Relaxed structures: Sc4Ga3Ge

In Sc4Ga3Ge, one Ga atom in 12 (site 1 of 3) was replaced by Li, Si or Sn. All runs used one cell of 32 atoms, in which the atoms and the lattice relaxed.

Sc4Ga3Ge (Pmm2), relaxed in HSE06:
{"group": "Pmm2", "cell": {"a": 3.827, "b": 4.081, "c": 10.152}, "sites": [["Ga", "1a", 0, 0, 0.7205], ["Ga", "1b", 0, 0.5, 0.2208], ["Ga", "1c", 0.5, 0, 0.5565], ["Ge", "1d", 0.5, 0.5, 0.0534], ["Sc", "1a", 0, 0, 0.9999], ["Sc", "1b", 0, 0.5, 0.5007], ["Sc", "1c", 0.5, 0, 0.274], ["Sc", "1d", 0.5, 0.5, 0.7753]]}

Li substituting for Ga (site 1 of 3) in Sc4Ga3Ge (Pmm2), 1 in 12, relaxed in r2SCAN:
{"group": "Fmm2", "cell": {"a": 8.094, "b": 15.305, "c": 20.404}, "sites": [["Ga", "4a", 0, 0, 0.1392], ["Ga", "8b", 0.25, 0.25, 0.3898], ["Ga", "8c", 0, 0.124, 0.7226], ["Ga", "8c", 0, 0.1254, 0.2218], ["Ga", "8c", 0, 0.2468, 0.6407], ["Ga", "8d", 0.2486, 0, 0.8898], ["Ge", "16e", 0.2495, 0.1253, 0.9729], ["Li", "4a", 0, 0, 0.6422], ["Sc", "4a", 0, 0, 0.0011], ["Sc", "4a", 0, 0, 0.4963], ["Sc", "8b", 0.25, 0.25, 0.2503], ["Sc", "8c", 0, 0.1251, 0.3624], ["Sc", "8c", 0, 0.1265, 0.8623], ["Sc", "8c", 0, 0.2492, 0.4999], ["Sc", "8d", 0.2464, 0, 0.2521], ["Sc", "16e", 0.2436, 0.1295, 0.111]]}

Li substituting for Ga (site 1 of 3) in Sc4Ga3Ge (Pmm2), 1 in 12, relaxed in PBEsol:
{"group": "Fmm2", "cell": {"a": 7.973, "b": 15.225, "c": 20.288}, "sites": [["Ga", "4a", 0, 0, 0.139], ["Ga", "8b", 0.25, 0.25, 0.3897], ["Ga", "8c", 0, 0.1235, 0.7225], ["Ga", "8c", 0, 0.1252, 0.2222], ["Ga", "8c", 0, 0.247, 0.6407], ["Ga", "8d", 0.2485, 0, 0.8897], ["Ge", "16e", 0.2494, 0.1253, 0.973], ["Li", "4a", 0, 0, 0.641], ["Sc", "4a", 0, 0, 0.0014], ["Sc", "4a", 0, 0, 0.4966], ["Sc", "8b", 0.25, 0.25, 0.2509], ["Sc", "8c", 0, 0.1249, 0.3622], ["Sc", "8c", 0, 0.1263, 0.862], ["Sc", "8c", 0, 0.2492, 0.5005], ["Sc", "8d", 0.2467, 0, 0.2525], ["Sc", "16e", 0.2436, 0.1297, 0.1105]]}

Li substituting for Ga (site 1 of 3) in Sc4Ga3Ge (Pmm2), 1 in 12, relaxed in HSE06:
{"group": "Fmm2", "cell": {"a": 8.135, "b": 15.293, "c": 20.445}, "sites": [["Ga", "4a", 0, 0, 0.1389], ["Ga", "8b", 0.25, 0.25, 0.3898], ["Ga", "8c", 0, 0.1238, 0.7228], ["Ga", "8c", 0, 0.1255, 0.2217], ["Ga", "8c", 0, 0.2468, 0.6404], ["Ga", "8d", 0.2488, 0, 0.8899], ["Ge", "16e", 0.2494, 0.1254, 0.9731], ["Li", "4a", 0, 0, 0.6424], ["Sc", "4a", 0, 0, 0.0009], ["Sc", "4a", 0, 0, 0.4965], ["Sc", "8b", 0.25, 0.25, 0.2501], ["Sc", "8c", 0, 0.125, 0.3626], ["Sc", "8c", 0, 0.1266, 0.8625], ["Sc", "8c", 0, 0.2495, 0.4995], ["Sc", "8d", 0.2459, 0, 0.2522], ["Sc", "16e", 0.2441, 0.1291, 0.111]]}

Si substituting for Ga (site 1 of 3) in Sc4Ga3Ge (Pmm2), 1 in 12, relaxed in r2SCAN:
{"group": "Fmm2", "cell": {"a": 8.104, "b": 15.279, "c": 20.23}, "sites": [["Ga", "4a", 0, 0, 0.1401], ["Ga", "8b", 0.25, 0.25, 0.3893], ["Ga", "8c", 0, 0.1246, 0.7211], ["Ga", "8c", 0, 0.125, 0.2217], ["Ga", "8c", 0, 0.2491, 0.1397], ["Ga", "8d", 0.2491, 0, 0.3898], ["Ge", "16e", 0.2498, 0.1249, 0.4732], ["Sc", "4a", 0, 0, 0.0003], ["Sc", "4a", 0, 0, 0.5018], ["Sc", "8b", 0.25, 0.25, 0.2495], ["Sc", "8c", 0, 0.1242, 0.8627], ["Sc", "8c", 0, 0.1254, 0.3626], ["Sc", "8c", 0, 0.2499, 0.5003], ["Sc", "8d", 0.2492, 0, 0.7497], ["Sc", "16e", 0.2474, 0.1237, 0.6122], ["Si", "4a", 0, 0, 0.6414]]}

Si substituting for Ga (site 1 of 3) in Sc4Ga3Ge (Pmm2), 1 in 12, relaxed in PBEsol:
{"group": "Fmm2", "cell": {"a": 8.001, "b": 15.157, "c": 20.129}, "sites": [["Ga", "4a", 0, 0, 0.1398], ["Ga", "8b", 0.25, 0.25, 0.3892], ["Ga", "8c", 0, 0.1248, 0.7215], ["Ga", "8c", 0, 0.125, 0.2222], ["Ga", "8c", 0, 0.249, 0.1393], ["Ga", "8d", 0.2491, 0, 0.3896], ["Ge", "16e", 0.2498, 0.1248, 0.4733], ["Sc", "4a", 0, 0, 0.0006], ["Sc", "4a", 0, 0, 0.5022], ["Sc", "8b", 0.25, 0.25, 0.2501], ["Sc", "8c", 0, 0.1243, 0.8624], ["Sc", "8c", 0, 0.1254, 0.3623], ["Sc", "8c", 0, 0.2499, 0.5006], ["Sc", "8d", 0.249, 0, 0.75], ["Sc", "16e", 0.2473, 0.1234, 0.6116], ["Si", "4a", 0, 0, 0.6412]]}

Si substituting for Ga (site 1 of 3) in Sc4Ga3Ge (Pmm2), 1 in 12, relaxed in HSE06:
{"group": "Fmm2", "cell": {"a": 8.131, "b": 15.297, "c": 20.258}, "sites": [["Ga", "4a", 0, 0, 0.8597], ["Ga", "8b", 0.25, 0.25, 0.1108], ["Ga", "8c", 0, 0.1246, 0.2791], ["Ga", "8c", 0, 0.1251, 0.7783], ["Ga", "8c", 0, 0.249, 0.8604], ["Ga", "8d", 0.2491, 0, 0.61], ["Ge", "16e", 0.2497, 0.1249, 0.5267], ["Sc", "4a", 0, 0, 0.4982], ["Sc", "4a", 0, 0, 0.9998], ["Sc", "8b", 0.25, 0.25, 0.2507], ["Sc", "8c", 0, 0.1239, 0.137], ["Sc", "8c", 0, 0.1254, 0.6372], ["Sc", "8c", 0, 0.2498, 0.4998], ["Sc", "8d", 0.249, 0, 0.2504], ["Sc", "16e", 0.2468, 0.1235, 0.3878], ["Si", "4a", 0, 0, 0.359]]}

Sn substituting for Ga (site 1 of 3) in Sc4Ga3Ge (Pmm2), 1 in 12, relaxed in r2SCAN:
{"group": "Fmm2", "cell": {"a": 8.152, "b": 15.365, "c": 20.358}, "sites": [["Ga", "4a", 0, 0, 0.1397], ["Ga", "8b", 0.25, 0.25, 0.3898], ["Ga", "8c", 0, 0.1249, 0.2218], ["Ga", "8c", 0, 0.1276, 0.725], ["Ga", "8c", 0, 0.2481, 0.6412], ["Ga", "8d", 0.249, 0, 0.8893], ["Ge", "16e", 0.2495, 0.1251, 0.9729], ["Sc", "4a", 0, 0, 0.495], ["Sc", "4a", 0, 0, 0], ["Sc", "8b", 0.25, 0.25, 0.2502], ["Sc", "8c", 0, 0.1253, 0.8635], ["Sc", "8c", 0, 0.126, 0.3625], ["Sc", "8c", 0, 0.2492, 0.5001], ["Sc", "8d", 0.2481, 0, 0.2509], ["Sc", "16e", 0.2424, 0.1295, 0.1117], ["Sn", "4a", 0, 0, 0.6361]]}

Sn substituting for Ga (site 1 of 3) in Sc4Ga3Ge (Pmm2), 1 in 12, relaxed in PBEsol:
{"group": "Fmm2", "cell": {"a": 8.048, "b": 15.243, "c": 20.251}, "sites": [["Ga", "4a", 0, 0, 0.1395], ["Ga", "8b", 0.25, 0.25, 0.3896], ["Ga", "8c", 0, 0.125, 0.2221], ["Ga", "8c", 0, 0.1274, 0.7255], ["Ga", "8c", 0, 0.2478, 0.6409], ["Ga", "8d", 0.2491, 0, 0.8892], ["Ge", "16e", 0.2494, 0.1251, 0.973], ["Sc", "4a", 0, 0, 0.0003], ["Sc", "4a", 0, 0, 0.4952], ["Sc", "8b", 0.25, 0.25, 0.2507], ["Sc", "8c", 0, 0.1252, 0.8633], ["Sc", "8c", 0, 0.1258, 0.3622], ["Sc", "8c", 0, 0.2491, 0.5005], ["Sc", "8d", 0.2482, 0, 0.2513], ["Sc", "16e", 0.2422, 0.1294, 0.1111], ["Sn", "4a", 0, 0, 0.6359]]}

Sn substituting for Ga (site 1 of 3) in Sc4Ga3Ge (Pmm2), 1 in 12, relaxed in HSE06:
{"group": "Fmm2", "cell": {"a": 8.18, "b": 15.378, "c": 20.388}, "sites": [["Ga", "4a", 0, 0, 0.1397], ["Ga", "8b", 0.25, 0.25, 0.3899], ["Ga", "8c", 0, 0.125, 0.2217], ["Ga", "8c", 0, 0.1273, 0.7248], ["Ga", "8c", 0, 0.2482, 0.641], ["Ga", "8d", 0.2491, 0, 0.8893], ["Ge", "16e", 0.2496, 0.1251, 0.9731], ["Sc", "4a", 0, 0, 0.4951], ["Sc", "4a", 0, 0, 0], ["Sc", "8b", 0.25, 0.25, 0.25], ["Sc", "8c", 0, 0.1251, 0.8637], ["Sc", "8c", 0, 0.1261, 0.3627], ["Sc", "8c", 0, 0.2492, 0.4999], ["Sc", "8d", 0.2482, 0, 0.2508], ["Sc", "16e", 0.2429, 0.1294, 0.1117], ["Sn", "4a", 0, 0, 0.6359]]}
